Relaxed structures: NbSiAs

Films of NbSiAs with (100) faces were cut to different thicknesses. Each has the bulk's composition, and bare surfaces. The in-plane lattice was held at the bulk's, and all atoms relaxed.

The (100) surface of NbSiAs (P4/nmm), 13.9 Å film, relaxed in PBEsol (VASP):
24
Lattice="3.4749 0 0 0 7.8746 0 0 0 25.1612" pbc="T T F"
Si 1.737 7.805 6.495
As 0 3.201 6.623
Nb 0 5.884 6.65
Si 0 0.013 8.19
As 1.737 4.784 8.216
Nb 1.737 2.03 8.262
As 0 3.084 9.988
Nb 0 5.878 9.991
Si 1.737 7.867 9.958
Nb 1.737 2.003 11.716
As 1.737 4.805 11.719
Si 0 7.873 11.708
As 0 3.069 13.442
Nb 0 5.872 13.445
Si 1.737 0.001 13.453
Si 0 0.007 15.203
Nb 1.737 1.996 15.17
As 1.737 4.79 15.173
As 0 3.09 16.945
Nb 0 5.845 16.899
Si 1.737 7.862 16.972
Nb 1.737 1.99 18.511
As 1.737 4.674 18.538
Si 0 0.07 18.666
